Relaxed structures: YSc2In3N6

Films of YSc2In3N6 with (100) faces were cut to different thicknesses. Each has the bulk's composition, and bare surfaces. Indices refer to the conventional cell of the ordered crystal (C2/m). On the tetragonal axes of the simpler crystal in which Y and Sc aren't told apart, (100) is of the type {112}. The in-plane lattice was held at the bulk's, and all atoms relaxed.

The (100) surface of YSc2In3N6 (C2/m), 4.9 Å film, relaxed in PBEsol (Quantum ESPRESSO):
12
Lattice="4.6329 0 0 0 6.5494 0 0 0 16.4067" pbc="T T F"
In 0 0.04 6.41
N 2.316 6.495 6.568
N 2.316 3.316 6.672
Sc 0 3.374 6.818
N 0 1.667 8.203
Y 2.316 1.667 8.203
N 0 4.941 8.203
In 2.316 4.941 8.203
Sc 0 6.509 9.588
N 2.316 0.017 9.735
N 2.316 3.388 9.839
In 0 3.293 9.997

The (100) surface of YSc2In3N6 (C2/m), 9.8 Å film, relaxed in PBEsol (Quantum ESPRESSO):
24
Lattice="4.6329 0 0 0 6.5494 0 0 0 21.3231" pbc="T T F"
N 2.316 0 6.583
In 0 0.083 6.552
N 2.316 3.323 6.634
Sc 0 3.408 6.758
Y 2.316 1.691 8.128
N 0 1.77 8.083
In 2.316 4.946 8.06
N 0 5.006 8.141
Sc 0 0.003 9.918
In 0 3.35 9.891
N 2.316 6.509 9.915
N 2.316 3.354 9.971
N 0 1.645 11.352
In 2.316 1.65 11.432
N 0 5.04 11.408
Sc 2.316 4.997 11.405
N 2.316 3.23 13.241
Y 0 3.309 13.195
N 2.316 6.543 13.182
In 0 0.053 13.263
Sc 2.316 1.592 14.566
N 0 1.676 14.689
N 0 4.999 14.74
In 2.316 4.916 14.772

The (100) surface of YSc2In3N6 (C2/m), 14.7 Å film, relaxed in PBEsol (Quantum ESPRESSO):
36
Lattice="4.6329 0 0 0 6.5494 0 0 0 26.2394" pbc="T T F"
In 0 0.069 6.543
N 2.316 3.31 6.636
N 2.316 6.523 6.585
Sc 0 3.398 6.766
Y 2.316 1.673 8.134
N 0 1.76 8.112
In 2.316 4.93 8.082
N 0 4.994 8.148
In 0 3.33 9.875
N 2.316 3.353 9.948
Sc 0 6.547 9.893
N 2.316 6.514 9.9
N 0 1.627 11.405
N 0 5.024 11.421
Sc 2.316 4.985 11.432
In 2.316 1.666 11.473
In 0 0.058 13.12
N 2.316 0.058 13.12
Y 0 3.333 13.12
N 2.316 3.333 13.12
N 0 1.642 14.818
Sc 2.316 1.682 14.807
N 0 5.039 14.834
In 2.316 5.001 14.767
Sc 0 0.119 16.347
N 2.316 0.152 16.34
N 2.316 3.313 16.291
In 0 3.336 16.364
N 0 1.672 18.091
N 0 4.906 18.127
Y 2.316 4.994 18.106
In 2.316 1.736 18.157
Sc 0 3.268 19.474
N 2.316 3.356 19.604
In 0 0.048 19.696
N 2.316 0.143 19.654
